Relaxed structures: In2GaNAs2

In In2GaNAs2, every Ga atom was replaced by B or Al. Each began in the structure of In2GaNAs2, and the atoms and the lattice relaxed within its symmetry.

In2AlNAs2 (P3m1), relaxed in PBE (VASP):
{"group": "P3m1", "cell": {"a": 3.992, "c": 9.82}, "sites": [["Al", "1b", "1/3", "2/3", 0.4559], ["As", "1a", 0, 0, 0.9783], ["As", "1c", "2/3", "1/3", 0.3651], ["In", "1a", 0, 0, 0.7068], ["In", "1c", "2/3", "1/3", 0.0966], ["N", "1b", "1/3", "2/3", 0.6473]]}
